Relaxed structures: TaTiRu2

Films of TaTiRu2 with (100) faces were cut to different thicknesses. Each has the bulk's composition, and bare surfaces. Indices refer to the conventional cell of the ordered crystal (Pmma). On the cubic axes of the simpler crystal in which Ti and Ta aren't told apart, (100) is of the type {110}. The in-plane lattice was held at the bulk's, and all atoms relaxed.

TaTiRu2 (Pmma), relaxed in PBEsol (Quantum ESPRESSO):
{"group": "Pmma", "cell": {"a": 4.386, "b": 3.056, "c": 8.825}, "sites": [["Ru", "2e", 0.25, 0, 0.3607], ["Ru", "2e", 0.25, 0, 0.8789], ["Ta", "2f", 0.25, 0.5, 0.6244], ["Ti", "2f", 0.25, 0.5, 0.12]]}

The (100) surface of TaTiRu2 (Pmma), 4.4 Å film, relaxed in PBEsol (Quantum ESPRESSO):
8
Lattice="3.0558 0 0 0 8.8246 0 0 0 15.1969" pbc="T T F"
Ti 1.528 7.749 6.533
Ta 1.528 3.278 6.56
Ru 0 5.512 6.617
Ru 0 1.106 6.672
Ru 0 7.718 8.525
Ru 0 3.312 8.58
Ta 1.528 5.546 8.637
Ti 1.528 1.076 8.664

The (100) surface of TaTiRu2 (Pmma), 6.6 Å film, relaxed in PBEsol (Quantum ESPRESSO):
12
Lattice="3.0558 0 0 0 8.8246 0 0 0 17.3937" pbc="T T F"
Ta 1.528 3.285 6.468
Ti 1.528 7.77 6.502
Ru 0 5.506 6.631
Ru 0 1.131 6.665
Ti 1.528 1.095 8.697
Ru 0 3.299 8.697
Ta 1.528 5.552 8.697
Ru 0 7.757 8.697
Ru 0 1.131 10.728
Ru 0 5.506 10.763
Ta 1.528 3.285 10.926
Ti 1.528 7.77 10.891

The (100) surface of TaTiRu2 (Pmma), 8.8 Å film, relaxed in PBEsol (Quantum ESPRESSO):
16
Lattice="3.0558 0 0 0 8.8246 0 0 0 19.5906" pbc="T T F"
Ta 1.528 3.258 6.456
Ti 1.528 7.771 6.48
Ru 0 5.501 6.624
Ru 0 1.109 6.705
Ta 1.528 5.542 8.64
Ti 1.528 1.079 8.695
Ru 0 3.296 8.692
Ru 0 7.736 8.693
Ru 0 1.088 10.898
Ru 0 5.529 10.899
Ti 1.528 7.745 10.895
Ta 1.528 3.283 10.95
Ru 0 7.716 12.886
Ru 0 3.324 12.966
Ti 1.528 1.054 13.11
Ta 1.528 5.566 13.135
